Relaxed structures: Ga3Al3AsSb5

One point defect at a time was put into Ga3Al3AsSb5: Ga-on-Al antisite (site 3 of 3); Ga-on-Sb antisite (site 1 of 5). The perfect cell has 36 atoms. Its lattice was held, and the atoms relaxed.

A neutral Ga-on-Al antisite (site 3 of 3) in Ga3Al3AsSb5 (P3m1), 36-atom cell, relaxed in r2SCAN (VASP):
{"group": "P31m", "cell": {"a": 7.444, "c": 21.063}, "sites": [["Al", "2b", "1/3", "2/3", 0.3416], ["Al", "3c", 0, 0.3333, 0.662], ["Al", "3c", 0, 0.6667, 0.0018], ["As", "3c", 0, 0.6662, 0.3747], ["Ga", "1a", 0, 0, 0.3399], ["Ga", "1a", 0, 0, 0.8317], ["Ga", "2b", "1/3", "2/3", 0.8317], ["Ga", "3c", 0, 0.3341, 0.1714], ["Ga", "3c", 0, 0.667, 0.4918], ["Sb", "1a", 0, 0, 0.2137], ["Sb", "1a", 0, 0, 0.7058], ["Sb", "2b", "1/3", "2/3", 0.2146], ["Sb", "2b", "1/3", "2/3", 0.7058], ["Sb", "3c", 0, 0.3333, 0.0455], ["Sb", "3c", 0, 0.3334, 0.5352], ["Sb", "3c", 0, 0.6667, 0.8749]]}

A neutral Ga-on-Al antisite (site 3 of 3) in Ga3Al3AsSb5 (P3m1), 36-atom cell, relaxed in PBEsol (GPAW):
{"group": "P31m", "cell": {"a": 7.421, "c": 20.979}, "sites": [["Al", "2b", "1/3", "2/3", 0.3415], ["Al", "3c", 0, 0.3333, 0.6622], ["Al", "3c", 0, 0.6666, 0.0018], ["As", "3c", 0, 0.6665, 0.3741], ["Ga", "1a", 0, 0, 0.3398], ["Ga", "1a", 0, 0, 0.8318], ["Ga", "2b", "1/3", "2/3", 0.8318], ["Ga", "3c", 0, 0.3342, 0.1713], ["Ga", "3c", 0, 0.6669, 0.4921], ["Sb", "1a", 0, 0, 0.2135], ["Sb", "1a", 0, 0, 0.7059], ["Sb", "2b", "1/3", "2/3", 0.2145], ["Sb", "2b", "1/3", "2/3", 0.7058], ["Sb", "3c", 0, 0.3333, 0.0454], ["Sb", "3c", 0, 0.3334, 0.5354], ["Sb", "3c", 0, 0.6667, 0.8749]]}

A neutral Ga-on-Sb antisite (site 1 of 5) in Ga3Al3AsSb5 (P3m1), 36-atom cell, spin-polarized, relaxed in r2SCAN (VASP):
{"group": "P31m", "cell": {"a": 7.444, "c": 21.063}, "sites": [["Al", "1a", 0, 0, 0.9978], ["Al", "2b", "1/3", "2/3", 0.0008], ["Al", "3c", 0, 0.3334, 0.3409], ["Al", "3c", 0, 0.6676, 0.6629], ["As", "1a", 0, 0, 0.3743], ["As", "2b", "1/3", "2/3", 0.3742], ["Ga", "1a", 0, 0, 0.492], ["Ga", "1a", 0, 0, 0.8785], ["Ga", "2b", "1/3", "2/3", 0.4919], ["Ga", "3c", 0, 0.3112, 0.8342], ["Ga", "3c", 0, 0.6664, 0.1704], ["Sb", "2b", "1/3", "2/3", 0.8735], ["Sb", "3c", 0, 0.3328, 0.2136], ["Sb", "3c", 0, 0.3333, 0.7072], ["Sb", "3c", 0, 0.6664, 0.5354], ["Sb", "3c", 0, 0.6683, 0.0444]]}

A neutral Ga-on-Sb antisite (site 1 of 5) in Ga3Al3AsSb5 (P3m1), 36-atom cell, spin-polarized, relaxed in PBEsol (GPAW):
{"group": "P31m", "cell": {"a": 7.421, "c": 20.979}, "sites": [["Al", "1a", 0, 0, 0.9984], ["Al", "2b", "1/3", "2/3", 0.0005], ["Al", "3c", 0, 0.3333, 0.3407], ["Al", "3c", 0, 0.668, 0.663], ["As", "1a", 0, 0, 0.374], ["As", "2b", "1/3", "2/3", 0.3739], ["Ga", "1a", 0, 0, 0.4924], ["Ga", "1a", 0, 0, 0.8786], ["Ga", "2b", "1/3", "2/3", 0.4923], ["Ga", "3c", 0, 0.3118, 0.8342], ["Ga", "3c", 0, 0.6661, 0.1703], ["Sb", "2b", "1/3", "2/3", 0.8732], ["Sb", "3c", 0, 0.3326, 0.2135], ["Sb", "3c", 0, 0.3338, 0.7073], ["Sb", "3c", 0, 0.6665, 0.5356], ["Sb", "3c", 0, 0.668, 0.0443]]}
